Crystal record: W2RuPt (P4/mmm)

The starting structure is a calculated one from the Alexandria database (agm003186686).

How was it computed?
Our DFT code relaxed the cell in r2SCAN, with our DFT code's soft PAW datasets, plane waves to 500 eV, Gaussian smearing of 0.1 eV. A copy was also relaxed with the hybrid HSE06 (our DFT code).

Computing times, on virtual CPUs of a shared AMD EPYC server
Method | k-points | One run
r2SCAN (our DFT code) | 9×9×9 | 28 s on 1 CPU
MS2 (GPAW) | 9×9×9 | not given
HSE06 (our DFT code) | 7×7×7 | 45 s on 2 CPUs
PBEsol+DMFT (w2dynamics) | 14×14×14 | not given
One run is the wall time to compute the 4-atom cell from scratch, at fixed geometry with those k-points, plus any analysis of its bands, orbitals and charges, which differs between methods. DMFT's k-points and times are for primitive cells, which can have fewer atoms, and one run covers its bands and all the iterations of its loop.

The plasma energy is the unscreened one, from the bands' slopes on the Fermi surface, which was sampled on a fine grid of its own, and not on the k-mesh. It is not the plasmon's energy, which is shifted by transitions between bands. Among metals that have been measured, Drude fits to optical data mostly come within 10% of such values for simple and noble metals. They are up to about 40% lower for transition metals and their compounds, and lower still for strongly correlated ones. The mean over directions is a root mean square. Spin-orbit coupling can matter with Pt and W: in tests on metals with 5d elements, it lowered the plasma energy by 5% typically and 17% at most. The resistivity is only the part that phonons cause in a perfect, ordered crystal, by the Boltzmann equation with harmonic phonons and no thermal expansion. In tests, half of 74 compounds measured 1.1 to 2 times r2SCAN's value, or 1.2 to 2.1 times PBEsol's, in part from their defects. A quarter measured more, carbides often several times as much, and a few about a third less than was computed. Spin-orbit coupling is left out, and can matter with Pt or W: in tests with Ta, W, Re, Ir and Pt, leaving it out put the resistivity 4 to 36% low. The mean over directions is the inverse of the mean conductivity, and is near a polycrystal's value. HSE06 tends to make a metal's bands too wide and its moments too large, so a GGA is often nearer to measurement.

Where are the atoms?
The crystal is tetragonal (P4/mmm). Its primitive cell in JSON:
{"lattice_angstrom": [[3.8989, 0.0, 0.0], [0.0, 3.8989, 0.0], [0.0, 0.0, 3.9295]], "species": ["Ru", "W", "W", "Pt"], "fractional": [[0.0, 0.0, 0.0], [0.0, 0.5, 0.5], [0.5, 0.0, 0.5], [0.5, 0.5, 0.0]]}

What does the calculation predict?
Method | Formation energy (eV/atom) | Volume per atom (Å³) | Resistivity from phonons at 300 K (mean over directions), in μΩ cm | Drude plasma energy (mean over directions), in eV
r2SCAN | −0.155 | 14.93 | 11.9 | 6.34
HSE06 | −0.194 | 14.77 | n/a | n/a

It has no band gap in r2SCAN, and the states at the Fermi level are mainly W d and Ru d. It has none in HSE06 either. Dynamical mean-field theory (PBEsol+DMFT in w2dynamics; U = 4.7 eV and J = 0.62 eV on Ru d) describes the paramagnet at 600 K. Such results depend on U and J. The paramagnet is a Fermi liquid. It has a mass enhancement of 1.0 and no large unscreened d moment.

What is known of its stability?
At 0 K, r2SCAN finds no imaginary vibration in a supercell of 108 atoms, though the machine-learned potential PET-MAD-S 1.6 finds a vibration that is very soft or unstable.